Relaxed structures: Au8Ag3In2

In Au8Ag3In2, one In atom in 4 was replaced by Al or Ge. All runs used one cell of 26 atoms, in which the atoms and the lattice relaxed.

Au8Ag3In2 (Cmmm), relaxed in HSE06:
{"group": "Cmmm", "cell": {"a": 7.786, "b": 17.222, "c": 3.928}, "sites": [["Ag", "2a", 0, 0, 0], ["Ag", "4h", 0.2152, 0.5, 0.5], ["Au", "4j", 0, 0.1244, 0.5], ["Au", "4j", 0, 0.3654, 0.5], ["Au", "8p", 0.246, 0.374, 0], ["In", "4i", 0, 0.2465, 0]]}

Au8Ag3In2 (Cmmm), relaxed in HISS:
{"group": "Cmmm", "cell": {"a": 7.774, "b": 17.181, "c": 3.924}, "sites": [["Ag", "2a", 0, 0, 0], ["Ag", "4h", 0.2152, 0.5, 0.5], ["Au", "4j", 0, 0.1248, 0.5], ["Au", "4j", 0, 0.3648, 0.5], ["Au", "8p", 0.246, 0.3735, 0], ["In", "4i", 0, 0.2464, 0]]}

Al substituting for In in Au8Ag3In2 (Cmmm), 1 in 4, relaxed in r2SCAN:
26
Lattice="7.7863 0 0 0 0 7.8676 3.8932 -8.3757 0" pbc="T T T"
Ag 3.893 -8.351 0
Au 5.829 -6.142 0
Au 9.744 -6.142 0
Al 3.893 -4.23 0
In 7.786 -4.139 0
Au 1.993 -2.216 0
Au 5.793 -2.216 0
Au 3.893 -6.168 1.941
Au 3.893 -2.353 1.929
Ag 2.199 -0.022 1.907
Ag 5.587 -0.022 1.907
Au 7.786 -6.165 1.956
Au 7.786 -2.066 1.969
Ag 3.893 -8.339 3.934
Au 5.88 -6.308 3.934
Au 9.692 -6.308 3.934
In 3.893 -4.246 3.934
In 7.786 -4.13 3.934
Au 2.002 -2.074 3.934
Au 5.785 -2.074 3.934
Au 3.893 -6.168 5.927
Au 7.786 -6.165 5.912
Au 3.893 -2.353 5.938
Au 7.786 -2.066 5.899
Ag 2.199 -0.022 5.961
Ag 5.587 -0.022 5.961

Al substituting for In in Au8Ag3In2 (Cmmm), 1 in 4, relaxed in PBEsol:
26
Lattice="7.6978 0 0 0 0 7.8281 3.8489 -8.2783 0" pbc="T T T"
Ag 3.849 -8.26 0
Au 5.765 -6.095 0
Au 9.631 -6.095 0
Al 3.849 -4.182 0
In 7.698 -4.088 0
Au 1.972 -2.164 0
Au 5.726 -2.164 0
Au 3.849 -6.126 1.935
Au 7.698 -6.099 1.944
Au 3.849 -2.301 1.922
Ag 2.157 -0.017 1.904
Ag 5.541 -0.017 1.904
Au 7.698 -2.036 1.959
Ag 3.849 -8.249 3.914
Au 5.818 -6.246 3.914
Au 9.577 -6.246 3.914
In 3.849 -4.199 3.914
In 7.698 -4.082 3.914
Au 1.981 -2.039 3.914
Au 5.717 -2.039 3.914
Au 3.849 -6.126 5.893
Au 7.698 -6.099 5.884
Au 3.849 -2.301 5.906
Au 7.698 -2.036 5.869
Ag 2.157 -0.017 5.925
Ag 5.541 -0.017 5.925

Al substituting for In in Au8Ag3In2 (Cmmm), 1 in 4, relaxed in HSE06:
26
Lattice="7.7637 0 0 0 0 7.8806 3.8818 -8.4669 0" pbc="T T T"
Ag 3.882 -8.439 0
Au 5.812 -6.203 0
Au 9.716 -6.203 0
Al 3.882 -4.295 0
In 7.764 -4.167 0
Au 1.985 -2.23 0
Au 5.778 -2.23 0
Au 3.882 -6.255 1.949
Au 3.882 -2.416 1.928
Ag 2.225 -0.022 1.913
Ag 5.539 -0.022 1.913
Au 7.764 -6.196 1.956
Au 7.764 -2.078 1.974
Ag 3.882 -8.434 3.94
Au 5.869 -6.374 3.94
Au 9.659 -6.374 3.94
In 3.882 -4.31 3.94
In 7.764 -4.161 3.94
Au 2.002 -2.104 3.94
Au 5.762 -2.104 3.94
Au 3.882 -6.255 5.932
Au 7.764 -6.196 5.925
Au 7.764 -2.078 5.907
Au 3.882 -2.416 5.953
Ag 2.225 -0.022 5.967
Ag 5.539 -0.022 5.967

Ge substituting for In in Au8Ag3In2 (Cmmm), 1 in 4, relaxed in r2SCAN:
26
Lattice="7.7817 0 0 0 0 7.8904 3.8908 -8.3977 0" pbc="T T T"
Ag 3.891 -8.378 0
Au 5.847 -6.214 0
Au 9.717 -6.214 0
Ge 3.891 -4.255 0
In 7.782 -4.147 0
Au 1.971 -2.167 0
Au 5.81 -2.167 0
Au 3.891 -2.329 1.94
Ag 2.207 -0.015 1.929
Ag 5.574 -0.015 1.929
Au 3.891 -6.243 1.961
Au 7.782 -6.162 1.968
Au 7.782 -2.078 1.98
Ag 3.891 -8.37 3.945
Au 5.876 -6.309 3.945
Au 9.687 -6.309 3.945
In 3.891 -4.258 3.945
In 7.782 -4.135 3.945
Au 2 -2.084 3.945
Au 5.782 -2.084 3.945
Au 3.891 -6.243 5.929
Au 7.782 -6.162 5.922
Au 7.782 -2.078 5.911
Au 3.891 -2.329 5.95
Ag 2.207 -0.015 5.962
Ag 5.574 -0.015 5.962

Ge substituting for In in Au8Ag3In2 (Cmmm), 1 in 4, relaxed in PBEsol:
26
Lattice="7.6839 0 0 0 0 7.8314 3.8419 -8.3329 0" pbc="T T T"
Ag 3.842 -8.313 0
Au 5.775 -6.183 0
Au 9.593 -6.183 0
Ge 3.842 -4.228 0
In 7.684 -4.111 0
Au 1.95 -2.133 0
Au 5.734 -2.133 0
Au 3.842 -6.213 1.948
Au 3.842 -2.296 1.926
Ag 2.171 -0.012 1.918
Ag 5.513 -0.012 1.918
Au 7.684 -6.121 1.952
Au 7.684 -2.05 1.964
Ag 3.842 -8.311 3.916
Au 5.805 -6.276 3.916
Au 9.563 -6.276 3.916
In 3.842 -4.227 3.916
In 7.684 -4.101 3.916
Au 1.977 -2.055 3.916
Au 5.707 -2.055 3.916
Au 3.842 -6.213 5.884
Au 7.684 -6.121 5.879
Au 3.842 -2.296 5.905
Au 7.684 -2.05 5.867
Ag 2.171 -0.012 5.914
Ag 5.513 -0.012 5.914

Ge substituting for In in Au8Ag3In2 (Cmmm), 1 in 4, relaxed in HSE06:
26
Lattice="7.7478 0 0 0 0 7.9166 3.8739 -8.4781 0" pbc="T T T"
Ag 3.874 -8.45 0
Au 5.821 -6.26 0
Au 9.675 -6.26 0
Ge 3.874 -4.321 0
In 7.748 -4.168 0
Au 1.958 -2.182 0
Au 5.79 -2.182 0
Au 3.874 -2.402 1.937
Ag 2.231 -0.017 1.931
Ag 5.516 -0.017 1.931
Au 3.874 -6.311 1.971
Au 7.748 -6.188 1.972
Au 7.748 -2.083 1.99
Ag 3.874 -8.451 3.958
Au 5.857 -6.372 3.958
Au 9.639 -6.372 3.958
In 3.874 -4.316 3.958
In 7.748 -4.157 3.958
Au 2.003 -2.105 3.958
Au 5.745 -2.105 3.958
Au 3.874 -6.311 5.946
Au 7.748 -6.188 5.944
Au 7.748 -2.083 5.927
Au 3.874 -2.402 5.979
Ag 2.231 -0.017 5.985
Ag 5.516 -0.017 5.985

Ge substituting for In in Au8Ag3In2 (Cmmm), 1 in 4, relaxed in HISS:
26
Lattice="7.7395 0 0 0 0 7.9083 3.8697 -8.4528 0" pbc="T T T"
Ag 3.87 -8.426 0
Au 5.815 -6.234 0
Au 9.663 -6.234 0
Ge 3.87 -4.311 0
In 7.739 -4.155 0
Au 1.955 -2.183 0
Au 5.785 -2.183 0
Au 3.87 -2.409 1.933
Ag 2.228 -0.017 1.929
Ag 5.511 -0.017 1.929
Au 3.87 -6.284 1.968
Au 7.739 -6.159 1.97
Au 7.739 -2.083 1.989
Ag 3.87 -8.424 3.954
Au 5.85 -6.343 3.954
Au 9.629 -6.343 3.954
In 3.87 -4.304 3.954
In 7.739 -4.143 3.954
Au 2.003 -2.107 3.954
Au 5.737 -2.107 3.954
Au 3.87 -6.284 5.94
Au 7.739 -6.159 5.938
Au 7.739 -2.083 5.919
Au 3.87 -2.409 5.975
Ag 2.228 -0.017 5.979
Ag 5.511 -0.017 5.979
